Relaxed structures: Mn2GeI6

One point defect at a time was put into a sheet of Mn2GeI6: Mn vacancy; Mn-on-Ge antisite. The perfect cell has 36 atoms. Its lattice was held, and the atoms relaxed.

A sheet of Mn2GeI6, spin-polarized, relaxed in r2SCAN:
36
Lattice="14.5564 0 0 -7.2782 12.6062 0 0 0 16.3861" pbc="T T F"
I 4.785 0 6.52
I 12.063 0 6.52
I 1.247 2.159 6.52
I 8.525 2.159 6.52
I -2.392 4.144 6.52
I 4.886 4.144 6.52
I 1.146 6.303 6.52
I 8.424 6.303 6.52
I -2.392 8.463 6.52
I 4.886 8.463 6.52
I -6.031 10.447 6.52
I 1.247 10.447 6.52
Ge 0 0 8.193
Ge 7.278 0 8.193
Mn 3.639 2.101 8.193
Mn 10.917 2.101 8.193
Mn 0 4.202 8.193
Mn 7.278 4.202 8.193
Ge -3.639 6.303 8.193
Ge 3.639 6.303 8.193
Mn 0 8.404 8.193
Mn 7.278 8.404 8.193
Mn -3.639 10.505 8.193
Mn 3.639 10.505 8.193
I 2.493 0 9.866
I 9.772 0 9.866
I -1.247 2.159 9.866
I 6.031 2.159 9.866
I 2.392 4.144 9.866
I 9.671 4.144 9.866
I -1.146 6.303 9.866
I 6.133 6.303 9.866
I -4.886 8.463 9.866
I 2.392 8.463 9.866
I -1.247 10.447 9.866
I 6.031 10.447 9.866

A sheet of Mn2GeI6, spin-polarized, relaxed in PBEsol:
36
Lattice="14.2472 0 0 -7.1236 12.3385 0 0 0 16.3861" pbc="T T F"
I 4.67 0 6.541
I 11.793 0 6.541
I 1.227 2.125 6.541
I 8.351 2.125 6.541
I -2.335 4.044 6.541
I 4.789 4.044 6.541
I 1.108 6.169 6.541
I 8.232 6.169 6.541
I -2.335 8.294 6.541
I 4.789 8.294 6.541
I -5.897 10.213 6.541
I 1.227 10.213 6.541
Ge 0 0 8.193
Ge 7.124 0 8.193
Mn 3.562 2.056 8.193
Mn 10.685 2.056 8.193
Mn 0 4.113 8.193
Mn 7.124 4.113 8.193
Ge -3.562 6.169 8.193
Ge 3.562 6.169 8.193
Mn 0 8.226 8.193
Mn 7.124 8.226 8.193
Mn -3.562 10.282 8.193
Mn 3.562 10.282 8.193
I 2.454 0 9.846
I 9.577 0 9.846
I -1.227 2.125 9.846
I 5.897 2.125 9.846
I 2.335 4.044 9.846
I 9.459 4.044 9.846
I -1.108 6.169 9.846
I 6.016 6.169 9.846
I -4.789 8.294 9.846
I 2.335 8.294 9.846
I -1.227 10.213 9.846
I 5.897 10.213 9.846

A neutral Mn vacancy in a sheet of Mn2GeI6, 36-atom cell, spin-polarized, not the ground state, relaxed in r2SCAN:
35
Lattice="14.5564 0 0 -7.2782 12.6062 0 0 0 16.3861" pbc="T T F"
I 12.118 0.029 6.518
I 1.25 2.031 6.53
I 4.834 4.177 6.518
I 12.052 4.205 6.53
I 8.417 6.303 6.541
I 1.255 6.37 6.53
I -2.395 8.401 6.518
I 4.889 8.469 6.541
I -6.028 10.441 6.541
I 8.512 2.168 6.551
I 1.261 10.454 6.551
I -2.494 12.59 6.551
Ge 7.278 0 8.193
Ge 0 0.174 8.193
Mn 3.566 2.143 8.193
Mn 10.99 2.143 8.193
Mn 7.278 4.238 8.193
Ge -3.488 6.216 8.193
Ge 3.488 6.216 8.193
Mn 0 8.32 8.193
Mn 7.278 8.404 8.193
Mn -3.67 10.487 8.193
Mn 3.67 10.487 8.193
I 6.045 2.168 9.835
I 6.14 6.303 9.845
I -4.889 8.469 9.845
I 6.028 10.441 9.845
I -1.261 10.454 9.835
I 2.494 12.59 9.835
I 2.439 0.029 9.868
I 13.306 2.031 9.856
I 2.505 4.205 9.856
I 9.723 4.177 9.868
I -1.255 6.37 9.856
I 2.395 8.401 9.868

A neutral Mn vacancy in a sheet of Mn2GeI6, 36-atom cell, spin-polarized, not the ground state, relaxed in PBEsol:
35
Lattice="14.2472 0 0 -7.1236 12.3385 0 0 0 16.3861" pbc="T T F"
I 4.799 4.049 6.527
I -2.344 8.3 6.527
I 4.669 12.327 6.527
I 4.638 0.031 6.604
I 1.34 2.063 6.559
I 8.393 2.137 6.604
I 11.802 3.977 6.559
I 8.203 6.171 6.553
I 1.105 6.298 6.559
I 4.805 8.318 6.553
I 1.216 10.17 6.604
I 8.363 10.188 6.553
Ge 7.124 0 8.193
Ge 0 0.115 8.193
Mn 3.494 2.096 8.193
Mn 10.753 2.096 8.193
Mn 7.124 4.163 8.193
Ge -3.462 6.112 8.193
Ge 3.462 6.112 8.193
Mn 0 8.147 8.193
Mn 7.124 8.226 8.193
Mn -3.605 10.257 8.193
Mn 3.605 10.257 8.193
I 9.609 0.031 9.782
I 5.854 2.137 9.782
I 12.907 2.063 9.828
I 2.445 3.977 9.828
I 6.044 6.171 9.834
I -1.105 6.298 9.828
I 9.442 8.318 9.834
I -1.216 10.17 9.782
I 5.884 10.188 9.834
I 9.449 4.049 9.859
I 2.344 8.3 9.859
I -4.669 12.327 9.859

A neutral Mn-on-Ge antisite in a sheet of Mn2GeI6, 36-atom cell, spin-polarized, not the ground state, relaxed in r2SCAN:
36
Lattice="14.5564 0 0 -7.2782 12.6062 0 0 0 16.3861" pbc="T T F"
I 4.782 0 6.523
I 12.137 0 6.548
I 1.21 2.096 6.548
I 8.534 2.157 6.522
I -2.391 4.142 6.523
I 4.879 4.138 6.522
I 1.144 6.294 6.522
I 8.422 6.312 6.522
I -2.399 8.469 6.522
I 4.887 8.465 6.523
I 1.256 10.45 6.522
I -6.068 10.511 6.548
Mn 0 0 8.193
Ge 7.278 0 8.193
Mn 3.627 2.094 8.193
Mn 10.93 2.094 8.193
Mn 0 4.188 8.193
Mn 7.278 4.202 8.193
Ge -3.639 6.303 8.193
Ge 3.639 6.303 8.193
Mn 0 8.404 8.193
Mn 7.278 8.418 8.193
Mn -3.651 10.512 8.193
Mn 3.651 10.512 8.193
I 2.42 0 9.838
I -1.21 2.096 9.838
I 6.068 10.511 9.838
I 9.774 0 9.864
I 6.023 2.157 9.864
I 2.391 4.142 9.864
I 9.677 4.138 9.864
I -1.144 6.294 9.864
I 6.134 6.312 9.864
I -4.887 8.465 9.864
I 2.399 8.469 9.864
I -1.256 10.45 9.864

A neutral Mn-on-Ge antisite in a sheet of Mn2GeI6, 36-atom cell, spin-polarized, not the ground state, relaxed in PBEsol:
36
Lattice="14.2472 0 0 -7.1236 12.3385 0 0 0 16.3861" pbc="T T F"
I 4.667 0 6.543
I 8.361 2.122 6.543
I -2.334 4.042 6.543
I 4.781 4.037 6.543
I 1.106 6.159 6.543
I 8.229 6.18 6.543
I -2.343 8.302 6.543
I 4.79 8.296 6.543
I 1.237 10.217 6.543
I 11.88 0 6.571
I 1.184 2.05 6.571
I -5.94 10.288 6.571
Mn 0 0 8.193
Ge 7.124 0 8.193
Mn 3.548 2.048 8.193
Mn 10.699 2.048 8.193
Mn 0 4.097 8.193
Mn 7.124 4.113 8.193
Ge -3.562 6.169 8.193
Ge 3.562 6.169 8.193
Mn 0 8.226 8.193
Mn 7.124 8.242 8.193
Mn -3.576 10.29 8.193
Mn 3.576 10.29 8.193
I 2.367 0 9.815
I 9.58 0 9.843
I -1.184 2.05 9.815
I 5.886 2.122 9.843
I 2.334 4.042 9.843
I 9.467 4.037 9.843
I -1.106 6.159 9.843
I 6.018 6.18 9.843
I -4.79 8.296 9.843
I 2.343 8.302 9.843
I -1.237 10.217 9.843
I 5.94 10.288 9.815
